Ge3Sn3C4 (R3m)

This crystal was modelled from Ge3Si3C4 (R3m; itself made from Si by substitution) by replacing Si by Sn.

We optimised the atoms and lattice with plane-wave r2SCAN in VASP, keeping the symmetry. For comparison we relaxed it with PBEsol (VASP) and the machine-learned potential SevenNet-l3i5.

Computing times, on virtual CPUs of a shared Intel Xeon server
Method | k-points | One run
r2SCAN (VASP) | 11×11×11 | 3.4 min on 16 CPUs
PBEsol (VASP) | 11×11×11 | 2.5 min on 8 CPUs
MS-PBEl (VASP) | 11×11×11 | 6.2 min on 8 CPUs
SevenNet-l3i5 | n/a | under 1 s on 1 CPU
One run is the wall time to compute the 10-atom cell from scratch, at fixed geometry with those k-points, plus any analysis of its bands, orbitals and charges, which differs between methods.

A machine-learned potential finds that this structure, once disturbed, distorts and gains at least 226 meV per atom. The formation energy's elemental references include diamond-cubic C. The density of states is a broadened average over interpolated bands, and can be 20% or more from the value at the Fermi level itself.

The crystal is trigonal, R3m (No. 160, hexagonal axes), with a = 3.139 Å, c = 58.457 Å. Its sites are C 3a (0, 0, 0.9579), 3a (0, 0, 0.2998), 3a (0, 0, 0.5701), 3a (0, 0, 0.6786); Sn 3a (0, 0, 0.9201), 3a (0, 0, 0.5326), 3a (0, 0, 0.0976); Ge 3a (0, 0, 0.1465), 3a (0, 0, 0.7129), 3a (0, 0, 0.3339).

At 0 K, SevenNet-l3i5 finds it unstable, with imaginary vibration at the zone centre (down to 44i cm⁻¹). In r2SCAN it is unstable against its elements.

Property | r2SCAN | PBEsol | SevenNet-l3i5
Formation energy (eV/atom) | 0.943 | 0.873 | 0.930
Volume per atom (Å³) | 16.63 | 16.14 | 16.11
Density of states at E_F (states/eV per atom) | 0.26 | 0.25 | n/a

It has no band gap in r2SCAN, and the states at the Fermi level are mainly Ge p and Sn p.